Relaxed structures: ScAlAs2

The amount of S in ScAlAs2 was varied, by putting it in place of one As atom in cells of 28, 16 and 8 atoms. In each cell the atoms and the lattice relaxed.

ScAlAs2 (R-3m), relaxed in PBE (Quantum ESPRESSO):
{"group": "R-3m", "cell": {"a": 3.806, "c": 18.838}, "sites": [["Al", "3a", 0, 0, 0], ["As", "6c", 0, 0, 0.2555], ["Sc", "3b", 0, 0, 0.5]]}

ScAlAs2 (R-3m), relaxed in LDA (GPAW):
{"group": "R-3m", "cell": {"a": 3.726, "c": 18.454}, "sites": [["Al", "3a", 0, 0, 0], ["As", "6c", 0, 0, 0.2549], ["Sc", "3b", 0, 0, 0.5]]}

S substituting for As in ScAlAs2 (R-3m), 7.14% S, relaxed in PBE (Quantum ESPRESSO):
{"group": "R3", "cell": {"a": 10.037, "c": 18.892}, "sites": [["Al", "3a", 0, 0, 0.5698], ["Al", "9b", 0.0488, 0.2387, 0.2378], ["Al", "9b", 0.136, 0.7157, 0.5759], ["As", "3a", 0, 0, 0.3157], ["As", "9b", 0.0458, 0.235, 0.9805], ["As", "9b", 0.0505, 0.2406, 0.4932], ["As", "9b", 0.1415, 0.7155, 0.8274], ["As", "9b", 0.1467, 0.7168, 0.3169], ["S", "3a", 0, 0, 0.8174], ["Sc", "3a", 0, 0, 0.0729], ["Sc", "9b", 0.0485, 0.2361, 0.7396], ["Sc", "9b", 0.1439, 0.7154, 0.0701]]}

S substituting for As in ScAlAs2 (R-3m), 12.5% S, relaxed in PBE (Quantum ESPRESSO):
{"group": "R3m", "cell": {"a": 7.558, "c": 18.916}, "sites": [["Al", "3a", 0, 0, 0.9885], ["Al", "9b", 0.1739, 0.3478, 0.3408], ["As", "3a", 0, 0, 0.7532], ["As", "9b", 0.014, 0.507, 0.7407], ["As", "9b", 0.0175, 0.5087, 0.2543], ["S", "3a", 0, 0, 0.2498], ["Sc", "3a", 0, 0, 0.4866], ["Sc", "9b", 0.169, 0.338, 0.8383]]}

S substituting for As in ScAlAs2 (R-3m), 25% S, relaxed in PBE (Quantum ESPRESSO):
8
Lattice="3.7577 0 0 -1.8789 -3.2543 0 0 -2.1695 -12.7191" pbc="T T T"
S 0 -4.339 -11.073
Sc 1.879 -3.254 -9.524
As 0 -2.17 -7.865
Al 1.879 -1.085 -6.361
As 1.879 -3.254 -4.884
Sc 0 -2.17 -3.224
As 1.879 -1.085 -1.438
Al 1.879 -3.254 -0.149
